Relaxed structures: Sr4AuCu3

In Sr4AuCu3, every Au atom was replaced by Pd or Ag. Each began in the structure of Sr4AuCu3, and the atoms and the lattice relaxed within its symmetry.

Sr4AuCu3 (Pmm2), relaxed in BEEF-vdW (VASP):
{"group": "Pmm2", "cell": {"a": 4.388, "b": 4.613, "c": 11.786}, "sites": [["Au", "1d", 0.5, 0.5, 0.0735], ["Cu", "1a", 0, 0, 0.7018], ["Cu", "1b", 0, 0.5, 0.5858], ["Cu", "1c", 0.5, 0, 0.2133], ["Sr", "1a", 0, 0, 0.0041], ["Sr", "1b", 0, 0.5, 0.2837], ["Sr", "1c", 0.5, 0, 0.5058], ["Sr", "1d", 0.5, 0.5, 0.7818]]}

Sr4PdCu3 (Pmm2), relaxed in PBEsol (VASP):
{"group": "Pmm2", "cell": {"a": 4.319, "b": 4.368, "c": 11.427}, "sites": [["Cu", "1a", 0, 0, 0.6972], ["Cu", "1b", 0, 0.5, 0.5932], ["Cu", "1c", 0.5, 0, 0.2034], ["Pd", "1d", 0.5, 0.5, 0.0809], ["Sr", "1a", 0, 0, 0.0044], ["Sr", "1b", 0, 0.5, 0.2787], ["Sr", "1c", 0.5, 0, 0.5043], ["Sr", "1d", 0.5, 0.5, 0.7876]]}

Sr4PdCu3 (Pmm2), relaxed in BEEF-vdW (VASP):
{"group": "Pmm2", "cell": {"a": 4.39, "b": 4.531, "c": 11.738}, "sites": [["Cu", "1a", 0, 0, 0.7019], ["Cu", "1b", 0, 0.5, 0.5877], ["Cu", "1c", 0.5, 0, 0.2086], ["Pd", "1d", 0.5, 0.5, 0.0766], ["Sr", "1a", 0, 0, 0.0057], ["Sr", "1b", 0, 0.5, 0.278], ["Sr", "1c", 0.5, 0, 0.5048], ["Sr", "1d", 0.5, 0.5, 0.7865]]}

Sr4AgCu3 (Pmm2), relaxed in PBEsol (VASP):
{"group": "Pmm2", "cell": {"a": 4.365, "b": 4.453, "c": 11.484}, "sites": [["Ag", "1d", 0.5, 0.5, 0.0825], ["Cu", "1a", 0, 0, 0.6938], ["Cu", "1b", 0, 0.5, 0.5906], ["Cu", "1c", 0.5, 0, 0.208], ["Sr", "1a", 0, 0, 0.0023], ["Sr", "1b", 0, 0.5, 0.2884], ["Sr", "1c", 0.5, 0, 0.5046], ["Sr", "1d", 0.5, 0.5, 0.7796]]}

Sr4AgCu3 (Pmm2), relaxed in BEEF-vdW (VASP):
{"group": "Pmm2", "cell": {"a": 4.406, "b": 4.64, "c": 11.884}, "sites": [["Ag", "1d", 0.5, 0.5, 0.0771], ["Cu", "1a", 0, 0, 0.7001], ["Cu", "1b", 0, 0.5, 0.5845], ["Cu", "1c", 0.5, 0, 0.2138], ["Sr", "1a", 0, 0, 0.003], ["Sr", "1b", 0, 0.5, 0.2875], ["Sr", "1c", 0.5, 0, 0.5058], ["Sr", "1d", 0.5, 0.5, 0.7779]]}
